LaLiIn (P63/mmc)

This crystal was derived from LaZnIn (P63mc) by replacing Zn by Li.

How was it computed?
The geometry is from r2SCAN (VASP, 520 eV cutoff) under symmetry constraints. Single-point runs followed with OFR2 (VASP). Values from PBEsol (Quantum ESPRESSO) and the machine-learned potential PET-MAD-S 1.6 follow a separate relaxation.

Computing times, on virtual CPUs of a shared AMD EPYC server
Method | k-points | One run
r2SCAN (VASP) | 10×10×5 | not given
PBEsol (Quantum ESPRESSO) | 10×10×5 | 2.2 min on 8 CPUs
OFR2 (VASP) | 10×10×5 | not given
PET-MAD-S 1.6 | n/a | under 1 s on 1 CPU
One run is the wall time to compute the 6-atom cell from scratch, at fixed geometry with those k-points, plus any analysis of its bands, orbitals and charges, which differs between methods.

The cell's proportions changed by 23% as it relaxed. OFR2 is an orbital-free form of r2SCAN, made for metals, which takes the density's Laplacian in place of the kinetic energy density. The density of states is a broadened average over interpolated bands, and can be 20% or more from the value at the Fermi level itself.

What does the calculation predict?
Property | Method and value
Formation energy (eV/atom) | r2SCAN gives −0.442, PBEsol gives −0.365, PET-MAD-S 1.6 gives −0.459
Volume per atom (Å³) | r2SCAN gives 26.33, PBEsol gives 25.01, PET-MAD-S 1.6 gives 26.20
Bulk modulus (GPa) | PET-MAD-S 1.6 gives 40
Density of states at E_F (states/eV per atom) | r2SCAN gives 0.82, PBEsol gives 0.78, OFR2 gives 0.89

It has no band gap in r2SCAN, and the states at the Fermi level are mainly La d and In p. r2SCAN in the program GPAW has no result, as it didn't converge within the allowed steps.

What is known of its stability?
At 0 K, PET-MAD-S 1.6 finds a vibration that is very soft or unstable.

Where are the atoms?
Hexagonal, P63/mmc (No. 194), with a = 5.122 Å, c = 6.952 Å
Li 2d (2/3, 1/3, 1/4)
In 2c (1/3, 2/3, 1/4)
La 2a (0, 0, 0)